Computed properties of YNbN2S (P-6m2)

The starting structure is that of Zr2N2S (P6_3/mmc), with Zr replaced by equal parts of Y and Nb in one ordered arrangement.

Method
We optimised the atoms and lattice with plane-wave PBEsol in GPAW, keeping the symmetry. We then ran the hybrid HSE06@PBE (GPAW) and revPBE (VASP) on the result. For comparison we relaxed it with the machine-learned potential PET-OMat-S.

Computing times, on virtual CPUs of a shared server
Method | k-points | One run
PBEsol (GPAW) | 8×8×2 | 3 min on 2 CPUs
revPBE (VASP) | 8×8×2 | not given
HSE06@PBE (GPAW) | 5×5×1 | 80 s on 4 CPUs
PET-OMat-S | n/a | under 1 s on 1 CPU
One run is the wall time to compute the 10-atom cell from scratch, at fixed geometry with those k-points, plus any analysis of its bands, orbitals and charges, which differs between methods.

The formation energy's elemental references include the S8 molecule.

Structure
The crystal is hexagonal (P-6m2). Its primitive cell in POSCAR format:
YNbN2S
1.0
3.6372 0 0
-1.8186 3.1499 0
0 0 12.627
N S Y Nb
4 2 2 2
Direct
0.6667 0.3333 0.343
0.3333 0.6667 0.7926
0.3333 0.6667 0.2074
0.6667 0.3333 0.657
0 0 0
0 0 0.5
0.6667 0.3333 0.85
0.6667 0.3333 0.15
0.3333 0.6667 0.357
0.3333 0.6667 0.643

Y has 4 N at 2.22 to 2.44 and 3 S at 2.83 Å; Nb has 4 N at 1.89 to 2.11 and 3 S at 2.77 Å.

Properties
Property | Method and value
Band gap (eV) | PBEsol gives 0.13, HSE06@PBE gives 1.15, revPBE gives 0.23
Formation energy (eV/atom) | PBEsol gives −1.496, PET-OMat-S gives −1.366
Volume per atom (Å³) | PBEsol gives 14.47, PET-OMat-S gives 15.15
Bulk modulus (GPa) | PBEsol gives 159, PET-OMat-S gives 152
Shear modulus (GPa) | PBEsol gives 66, PET-OMat-S gives 50
Highest TO phonon at Γ (cm⁻¹) | PBEsol gives 796, PET-OMat-S gives 778

Stability
At 0 K, PBEsol finds no imaginary vibration at the zone centre.